Relaxed structures: WN

In WN, every W atom was replaced by Nb or Ta. Each began in the structure of WN, and the atoms and the lattice relaxed within its symmetry.

TaN (P-6m2), held on the lattice of WN, relaxed in PBEsol (VASP):
{"group": "P-6m2", "cell": {"a": 2.847, "c": 2.878}, "sites": [["N", "1e", "2/3", "1/3", 0], ["Ta", "1b", 0, 0, 0.5]]}
